Relaxed structures: PtCu

Hydrostatic pressure was applied to PtCu. The atoms and the lattice relaxed at each pressure.

PtCu (P4/mmm), at 3 GPa, relaxed in PBEsol (VASP):
{"group": "P4/mmm", "cell": {"a": 2.72, "c": 3.544}, "sites": [["Cu", "1d", 0.5, 0.5, 0.5], ["Pt", "1a", 0, 0, 0]]}

PtCu (P4/mmm), at 6 GPa, relaxed in PBEsol (VASP):
{"group": "P4/mmm", "cell": {"a": 2.712, "c": 3.52}, "sites": [["Cu", "1d", 0.5, 0.5, 0.5], ["Pt", "1a", 0, 0, 0]]}

PtCu (P4/mmm), at 9 GPa, relaxed in PBEsol (VASP):
{"group": "P4/mmm", "cell": {"a": 2.706, "c": 3.496}, "sites": [["Cu", "1d", 0.5, 0.5, 0.5], ["Pt", "1a", 0, 0, 0]]}

PtCu (P4/mmm), at 12 GPa, relaxed in PBEsol (VASP):
{"group": "P4/mmm", "cell": {"a": 2.699, "c": 3.475}, "sites": [["Cu", "1d", 0.5, 0.5, 0.5], ["Pt", "1a", 0, 0, 0]]}
